Relaxed structures: Al2SeS

Biaxial strain was applied to Al2SeS in the (0001) plane. Positive strain is tensile. Indices refer to the conventional cell of the ordered crystal (P-6m2). The atoms and the rest of the lattice relaxed, so that the only stress is the imposed one.

Al2SeS (P-6m2), +1.5% biaxial strain in the (0001) plane, relaxed in PBE+D3(BJ) (VASP):
{"group": "P-6m2", "cell": {"a": 3.691, "c": 15.856}, "sites": [["Al", "2g", 0, 0, 0.0808], ["Al", "2i", "2/3", "1/3", 0.419], ["S", "2g", 0, 0, 0.356], ["Se", "2h", "1/3", "2/3", 0.156]]}

Al2SeS (P-6m2), +3% biaxial strain in the (0001) plane, relaxed in PBE+D3(BJ) (VASP):
{"group": "P-6m2", "cell": {"a": 3.745, "c": 15.72}, "sites": [["Al", "2g", 0, 0, 0.0815], ["Al", "2i", "2/3", "1/3", 0.4184], ["S", "2g", 0, 0, 0.3566], ["Se", "2h", "1/3", "2/3", 0.1556]]}

Al2SeS (P-6m2), +4.5% biaxial strain in the (0001) plane, relaxed in PBE+D3(BJ) (VASP):
{"group": "P-6m2", "cell": {"a": 3.8, "c": 15.578}, "sites": [["Al", "2g", 0, 0, 0.0822], ["Al", "2i", "2/3", "1/3", 0.4177], ["S", "2g", 0, 0, 0.3572], ["Se", "2h", "1/3", "2/3", 0.1553]]}

Al2SeS (P-6m2), +4.5% biaxial strain in the (0001) plane, other dimensions held, relaxed in PBE+D3(BJ) (VASP):
{"group": "P-6m2", "cell": {"a": 3.8, "c": 15.987}, "sites": [["Al", "2g", 0, 0, 0.0803], ["Al", "2i", "2/3", "1/3", 0.4196], ["S", "2g", 0, 0, 0.3602], ["Se", "2h", "1/3", "2/3", 0.152]]}
